Relaxed structures: BaCaZr2O6

In BaCaZr2O6, a fraction x of the Zr atoms was replaced by Hf. Every composition used one cell of 10 atoms with 2 of these sites, and the atoms and the lattice relaxed.

BaCaHfZrO6 (I-4), unstable to distortion according to a learned potential, relaxed in PBEsol (Quantum ESPRESSO):
{"group": "I-4", "cell": {"a": 5.726, "c": 8.329}, "sites": [["Ba", "2b", 0, 0, 0.5], ["Ca", "2a", 0, 0, 0], ["Hf", "2c", 0, 0.5, 0.25], ["O", "4f", 0, 0.5, 0.0007], ["O", "8g", 0.1907, 0.1924, 0.2274], ["Zr", "2d", 0, 0.5, 0.75]]}

BaCaHf2O6 (I-42m), unstable to distortion according to a learned potential, relaxed in r2SCAN (VASP):
{"group": "I-42m", "cell": {"a": 5.731, "c": 8.296}, "sites": [["Ba", "2b", 0, 0, 0.5], ["Ca", "2a", 0, 0, 0], ["Hf", "4d", 0, 0.5, 0.25], ["O", "4c", 0, 0.5, 0], ["O", "8i", 0.1972, 0.1972, 0.2302]]}
